Computed properties of MgNbMo2 (P2/m)

MgNbMo2 was modelled from ScNbMo2 (P2/m; itself made from TiMo by substitution) by replacing Sc by Mg.

Structure relaxed by PBEsol in a DFT program. Relaxed separately: the machine-learned potential PET-MAD-S 1.6 and r2SCAN.

Computing times, on virtual CPUs of a shared Intel Xeon (Granite Rapids) server
Method | k-points | One run
PBEsol | 13×8×7 | 1.7 min on 1 CPU
r2SCAN | 13×8×7 | 2.1 min on 1 CPU
PET-MAD-S 1.6 | n/a | under 1 s on 1 CPU
One run is the wall time to compute the 4-atom cell from scratch, at fixed geometry with those k-points, plus any analysis of its bands, orbitals and charges, which differs between methods.

The density of states is a broadened average over interpolated bands, and can be 20% or more from the value at the Fermi level itself. The Fermi velocity is from interpolated bands, which at times puts it 10 to 20% too low.

Monoclinic, P2/m (No. 10), with a = 2.689 Å, b = 4.558 Å, c = 5.431 Å, β = 99.6°
Mg 1f (0, 1/2, 1/2)
Nb 1e (1/2, 1/2, 0)
Mo 2m (0.254, 0, 0.242)

Formation energy (eV/atom): PBEsol gives 0.236, PET-MAD-S 1.6 gives 0.198, r2SCAN gives 0.223
Volume per atom (Å³): PBEsol gives 16.40, PET-MAD-S 1.6 gives 16.75, r2SCAN gives 16.78
Bulk modulus (GPa): PET-MAD-S 1.6 gives 167
Density of states at E_F (states/eV per atom): PBEsol gives 0.74, r2SCAN gives 0.68
Highest phonon at Γ (cm⁻¹): PBEsol gives 352, PET-MAD-S 1.6 gives 342
Mean Fermi velocity (10⁵ m/s): PBEsol gives 4.0, r2SCAN gives 4.2

It has no band gap in PBEsol, and the states at the Fermi level are mainly Mo d.

At 0 K, PBEsol finds no imaginary vibration at the zone centre. In PBEsol it is unstable against its elements.